Relaxed structures: LiMnAsO4

In LiMnAsO4, every Mn atom was replaced by Fe, Ni, Zn or Cd. Each began in the structure of LiMnAsO4, and the atoms and the lattice relaxed within its symmetry.

LiCdAsO4 (I-4), held on the lattice of LiMnAsO4, relaxed in PBE (VASP):
{"group": "I-4", "cell": {"a": 4.979, "c": 7.952}, "sites": [["As", "2d", 0, 0.5, 0.75], ["Cd", "2a", 0, 0, 0], ["Li", "2b", 0, 0, 0.5], ["O", "8g", 0.1795, 0.2763, 0.6296]]}
